Computed properties of LaPdGe2Sn (I4mm)

LaPdGe2Sn was derived from LaPtGe2Si (I4mm) by replacing Si by Sn, then replacing Pt by Pd.

We optimised the atoms and lattice with plane-wave r2SCAN in our DFT code, keeping the symmetry. For comparison we relaxed it with the hybrid HSE06 (our DFT code), PBEsol (our DFT code) and the machine-learned potential PET-OMat-S.

Computing times, on virtual CPUs of a shared AMD EPYC server
Method | k-points | One run
r2SCAN (our DFT code) | 9×9×9 | 63 s on 1 CPU
PBEsol (our DFT code) | 9×9×9 | 46 s on 1 CPU
r2SCAN+rVV10 (our DFT code) | 9×9×9 | 49 s on 1 CPU
HSE06 (our DFT code) | 7×7×7 | 60 s on 4 CPUs
PET-OMat-S | n/a | under 1 s on 1 CPU
PBEsol+DMFT (w2dynamics) | 10×10×10 | not given
One run is the wall time to compute the 5-atom cell from scratch, at fixed geometry with those k-points, plus any analysis of its bands, orbitals and charges, which differs between methods. DMFT's k-points and times are for primitive cells, which can have fewer atoms, and one run covers its bands and all the iterations of its loop.

HSE06 tends to make a metal's bands too wide and its moments too large, so a GGA is often nearer to measurement. The density of states is a broadened average over interpolated bands, and can be 20% or more from the value at the Fermi level itself.

The crystal is tetragonal (I4mm). Its primitive cell in fractional coordinates:
a, b, c = 4.686, 4.686, 6.035 Å; α, β, γ = 112.84°, 112.84°, 90°
Sn 0.405 0.405 0.8099
Ge 0.7529 0.2529 0.5058
Ge 0.2529 0.7529 0.5058
La 0.0007 0.0007 0.0013
Pd 0.6636 0.6636 0.3272

Property | Method and value
Formation energy (eV/atom) | r2SCAN gives −0.656, HSE06 gives −0.721, PBEsol gives −0.690, PET-OMat-S gives −0.626
Volume per atom (Å³) | r2SCAN gives 22.15, HSE06 gives 22.02, PBEsol gives 21.57, PET-OMat-S gives 22.52
Bulk modulus (GPa) | HSE06 gives 89, PBEsol gives 92, PET-OMat-S gives 78
Density of states at E_F (states/eV per atom) | r2SCAN gives 0.26, HSE06 gives 0.22, PBEsol gives 0.27
Shear modulus (GPa) | PBEsol gives 28, PET-OMat-S gives 25
Debye temperature from elasticity (K) | PBEsol gives 228, PET-OMat-S gives 217
Highest phonon at Γ (cm⁻¹) | r2SCAN gives 216, HSE06 gives 219, PBEsol gives 232, PET-OMat-S gives 205

It has no band gap in r2SCAN. It has none in HSE06 either. r2SCAN-L in the program VASP has no result, as it failed a test of convergence. Dynamical mean-field theory (PBEsol+DMFT in w2dynamics; U = 5.1 eV and J = 0.7 eV on Pd d; no 4f states) describes the paramagnet at 600 K. Such results depend on U and J. The paramagnet is a Fermi liquid. It has a mass enhancement of 1.0 and no large unscreened d moment.

At 0 K, r2SCAN finds no imaginary vibration at the zone centre.